Relaxed structures: Al5N4As

In Al5N4As, every Al atom was replaced by Ga or In. Each began in the structure of Al5N4As, and the atoms and the lattice relaxed within its symmetry.

Al5N4As (Imm2), relaxed in PBEsol (our DFT code):
{"group": "Imm2", "cell": {"a": 3.192, "b": 16.833, "c": 4.52}, "sites": [["Al", "2b", 0, 0.5, 0.1375], ["Al", "4d", 0, 0.1219, 0.9716], ["Al", "4d", 0, 0.2987, 0.9794], ["As", "2a", 0, 0, 0.2388], ["N", "4d", 0, 0.2075, 0.2401], ["N", "4d", 0, 0.3865, 0.2457]]}

Al5N4As (Imm2), relaxed in SG4 (VASP):
{"group": "Imm2", "cell": {"a": 3.14, "b": 16.895, "c": 4.536}, "sites": [["Al", "2b", 0, 0.5, 0.1569], ["Al", "4d", 0, 0.123, 0.9701], ["Al", "4d", 0, 0.2984, 0.9784], ["As", "2a", 0, 0, 0.2358], ["N", "4d", 0, 0.2078, 0.2378], ["N", "4d", 0, 0.3855, 0.2422]]}

Al5N4As (Imm2), relaxed in r2SCAN+rVV10 (our DFT code):
{"group": "Imm2", "cell": {"a": 3.19, "b": 16.769, "c": 4.515}, "sites": [["Al", "2b", 0, 0.5, 0.1328], ["Al", "4d", 0, 0.1215, 0.9719], ["Al", "4d", 0, 0.2987, 0.98], ["As", "2a", 0, 0, 0.2397], ["N", "4d", 0, 0.2073, 0.2402], ["N", "4d", 0, 0.3866, 0.2466]]}

Al5N4As (Imm2), relaxed in HSE06 (our DFT code):
{"group": "Imm2", "cell": {"a": 3.189, "b": 16.778, "c": 4.518}, "sites": [["Al", "2b", 0, 0.5, 0.8658], ["Al", "4d", 0, 0.1218, 0.0284], ["Al", "4d", 0, 0.2987, 0.0202], ["As", "2a", 0, 0, 0.7603], ["N", "4d", 0, 0.2074, 0.7599], ["N", "4d", 0, 0.3866, 0.7535]]}

Al5N4As (Imm2), relaxed in HISS (our DFT code):
{"group": "Imm2", "cell": {"a": 3.176, "b": 16.687, "c": 4.503}, "sites": [["Al", "2b", 0, 0.5, 0.1323], ["Al", "4d", 0, 0.1217, 0.9717], ["Al", "4d", 0, 0.2988, 0.98], ["As", "2a", 0, 0, 0.2403], ["N", "4d", 0, 0.2073, 0.2399], ["N", "4d", 0, 0.3867, 0.2471]]}

Ga5N4As (Imm2), relaxed in PBEsol (our DFT code):
{"group": "Imm2", "cell": {"a": 3.283, "b": 16.974, "c": 4.705}, "sites": [["As", "2a", 0, 0, 0.7577], ["Ga", "2b", 0, 0.5, 0.8975], ["Ga", "4d", 0, 0.1194, 0.0215], ["Ga", "4d", 0, 0.2993, 0.0181], ["N", "4d", 0, 0.2073, 0.7563], ["N", "4d", 0, 0.3888, 0.7514]]}

Ga5N4As (Imm2), relaxed in r2SCAN+rVV10 (our DFT code):
{"group": "Imm2", "cell": {"a": 3.323, "b": 16.834, "c": 4.669}, "sites": [["As", "2a", 0, 0, 0.753], ["Ga", "2b", 0, 0.5, 0.9088], ["Ga", "4d", 0, 0.1183, 0.0211], ["Ga", "4d", 0, 0.2997, 0.0182], ["N", "4d", 0, 0.2073, 0.7551], ["N", "4d", 0, 0.3897, 0.7497]]}

Ga5N4As (Imm2), relaxed in HSE06 (our DFT code):
{"group": "Imm2", "cell": {"a": 3.335, "b": 16.878, "c": 4.673}, "sites": [["As", "2a", 0, 0, 0.2475], ["Ga", "2b", 0, 0.5, 0.0912], ["Ga", "4d", 0, 0.1183, 0.9786], ["Ga", "4d", 0, 0.2997, 0.9819], ["N", "4d", 0, 0.2072, 0.2445], ["N", "4d", 0, 0.3896, 0.2506]]}

Ga5N4As (Imm2), relaxed in HISS (our DFT code):
{"group": "Imm2", "cell": {"a": 3.311, "b": 16.748, "c": 4.642}, "sites": [["As", "2a", 0, 0, 0.752], ["Ga", "2b", 0, 0.5, 0.9101], ["Ga", "4d", 0, 0.1181, 0.0213], ["Ga", "4d", 0, 0.2997, 0.0178], ["N", "4d", 0, 0.207, 0.7555], ["N", "4d", 0, 0.3897, 0.7493]]}

In5N4As (Imm2), relaxed in r2SCAN (our DFT code):
{"group": "Imm2", "cell": {"a": 3.648, "b": 18.584, "c": 5.189}, "sites": [["As", "2a", 0, 0, 0.7563], ["In", "2b", 0, 0.5, 0.9086], ["In", "4d", 0, 0.118, 0.0193], ["In", "4d", 0, 0.3003, 0.0189], ["N", "4d", 0, 0.2077, 0.7545], ["N", "4d", 0, 0.3907, 0.7499]]}

In5N4As (Imm2), relaxed in PBEsol (our DFT code):
{"group": "Imm2", "cell": {"a": 3.609, "b": 18.55, "c": 5.207}, "sites": [["As", "2a", 0, 0, 0.2414], ["In", "2b", 0, 0.5, 0.0954], ["In", "4d", 0, 0.1186, 0.9811], ["In", "4d", 0, 0.3003, 0.9814], ["N", "4d", 0, 0.2079, 0.2451], ["N", "4d", 0, 0.3907, 0.2492]]}

In5N4As (Imm2), relaxed in SG4 (VASP):
{"group": "Imm2", "cell": {"a": 3.6, "b": 18.556, "c": 5.209}, "sites": [["As", "2a", 0, 0, 0.7595], ["In", "2b", 0, 0.5, 0.9017], ["In", "4d", 0, 0.119, 0.019], ["In", "4d", 0, 0.3004, 0.0191], ["N", "4d", 0, 0.2082, 0.7551], ["N", "4d", 0, 0.3906, 0.7512]]}

In5N4As (Imm2), relaxed in r2SCAN+rVV10 (our DFT code):
{"group": "Imm2", "cell": {"a": 3.635, "b": 18.532, "c": 5.171}, "sites": [["As", "2a", 0, 0, 0.7566], ["In", "2b", 0, 0.5, 0.9075], ["In", "4d", 0, 0.1182, 0.0192], ["In", "4d", 0, 0.3004, 0.0193], ["N", "4d", 0, 0.2079, 0.7544], ["N", "4d", 0, 0.3907, 0.75]]}

In5N4As (Imm2), relaxed in HSE06 (our DFT code):
{"group": "Imm2", "cell": {"a": 3.645, "b": 18.538, "c": 5.166}, "sites": [["As", "2a", 0, 0, 0.7557], ["In", "2b", 0, 0.5, 0.9092], ["In", "4d", 0, 0.1178, 0.0194], ["In", "4d", 0, 0.3003, 0.0189], ["N", "4d", 0, 0.2075, 0.7547], ["N", "4d", 0, 0.3906, 0.7496]]}

In5N4As (Imm2), relaxed in HISS (our DFT code):
{"group": "Imm2", "cell": {"a": 3.63, "b": 18.392, "c": 5.113}, "sites": [["As", "2a", 0, 0, 0.7545], ["In", "2b", 0, 0.5, 0.9112], ["In", "4d", 0, 0.1174, 0.0195], ["In", "4d", 0, 0.3002, 0.0188], ["N", "4d", 0, 0.2073, 0.7546], ["N", "4d", 0, 0.3906, 0.7493]]}

Ga5N4As (Imm2), held on the lattice of Al5N4As, relaxed in r2SCAN (our DFT code):
{"group": "Imm2", "cell": {"a": 3.195, "b": 16.783, "c": 4.524}, "sites": [["As", "2a", 0, 0, 0.7598], ["Ga", "2b", 0, 0.5, 0.8921], ["Ga", "4d", 0, 0.1191, 0.0197], ["Ga", "4d", 0, 0.2993, 0.0184], ["N", "4d", 0, 0.2076, 0.757], ["N", "4d", 0, 0.3887, 0.754]]}

Ga5N4As (Imm2), held on the lattice of Al5N4As, relaxed in PBEsol (our DFT code):
{"group": "Imm2", "cell": {"a": 3.192, "b": 16.832, "c": 4.52}, "sites": [["As", "2a", 0, 0, 0.7617], ["Ga", "2b", 0, 0.5, 0.8855], ["Ga", "4d", 0, 0.1196, 0.02], ["Ga", "4d", 0, 0.2992, 0.0192], ["N", "4d", 0, 0.2078, 0.7573], ["N", "4d", 0, 0.3883, 0.7549]]}

Ga5N4As (Imm2), held on the lattice of Al5N4As, relaxed in r2SCAN+rVV10 (our DFT code):
{"group": "Imm2", "cell": {"a": 3.191, "b": 16.767, "c": 4.514}, "sites": [["As", "2a", 0, 0, 0.76], ["Ga", "2b", 0, 0.5, 0.8907], ["Ga", "4d", 0, 0.1192, 0.0197], ["Ga", "4d", 0, 0.2993, 0.0187], ["N", "4d", 0, 0.2077, 0.757], ["N", "4d", 0, 0.3887, 0.7543]]}

Ga5N4As (Imm2), held on the lattice of Al5N4As, relaxed in HSE06 (our DFT code):
{"group": "Imm2", "cell": {"a": 3.189, "b": 16.776, "c": 4.516}, "sites": [["As", "2a", 0, 0, 0.2404], ["Ga", "2b", 0, 0.5, 0.1086], ["Ga", "4d", 0, 0.1192, 0.9803], ["Ga", "4d", 0, 0.2994, 0.9815], ["N", "4d", 0, 0.2077, 0.2428], ["N", "4d", 0, 0.3889, 0.246]]}

Ga5N4As (Imm2), held on the lattice of Al5N4As, relaxed in HISS (our DFT code):
{"group": "Imm2", "cell": {"a": 3.177, "b": 16.687, "c": 4.502}, "sites": [["As", "2a", 0, 0, 0.7574], ["Ga", "2b", 0, 0.5, 0.9002], ["Ga", "4d", 0, 0.1184, 0.0186], ["Ga", "4d", 0, 0.2996, 0.0174], ["N", "4d", 0, 0.2075, 0.7571], ["N", "4d", 0, 0.3896, 0.7532]]}
